Mg4AuIn (I422)

This crystal was built from Mg4PdAl (I422) by replacing Al by Tl, then replacing Pd by Au, then replacing Tl by In.

How was it computed?
r2SCAN: meta-GGA DFT (our DFT code), gave the structure
HSE06: hybrid DFT (our DFT code), relaxed for itself
PET-OMat-S: machine-learned potential, relaxed for itself
SCAN: meta-GGA DFT (VASP), relaxed for itself

Computing times, on virtual CPUs of a shared AMD EPYC server
Method | k-points | One run
r2SCAN (our DFT code) | 9×9×9 | 64 s on 1 CPU
SCAN (VASP) | 9×9×9 | not given
HSE06 (our DFT code) | 7×7×7 | 43 s on 6 CPUs
PET-OMat-S | n/a | under 1 s on 1 CPU
One run is the wall time to compute the 6-atom cell from scratch, at fixed geometry with those k-points, plus any analysis of its bands, orbitals and charges, which differs between methods.

HSE06 tends to make a metal's bands too wide and its moments too large, so a GGA is often nearer to measurement. The density of states is a broadened average over interpolated bands, and can be 20% or more from the value at the Fermi level itself.

Where are the atoms?
{"space_group": "I422 (No. 97)", "abc_angstrom": [6.821, 6.821, 5.594], "angles": [90, 90, 90], "sites": [["Mg", "8j", 0.1626, 0.3374, 0.25], ["In", "2b", 0, 0, 0.5], ["Au", "2a", 0, 0, 0]]}

What is known of its stability?
At 0 K, r2SCAN finds no imaginary vibration at the zone centre, though PBEsol in our DFT code finds almost no stiffness against one strain.

What does the calculation predict?
Formation energy (eV/atom): r2SCAN gives −0.229, HSE06 gives −0.214, PET-OMat-S gives −0.219, SCAN gives −0.357
Volume per atom (Å³): r2SCAN gives 21.69, HSE06 gives 22.06, PET-OMat-S gives 22.27, SCAN gives 21.17
Bulk modulus (GPa): HSE06 gives 49, PET-OMat-S gives 50
Density of states at E_F (states/eV per atom): r2SCAN gives 0.33, HSE06 gives 0.34, SCAN gives 0.34
Highest phonon at Γ (cm⁻¹): r2SCAN gives 259, HSE06 gives 260, PET-OMat-S gives 245

It has no band gap in r2SCAN, and the states at the Fermi level are mainly Mg p, Mg s and In p. It has none in HSE06 either.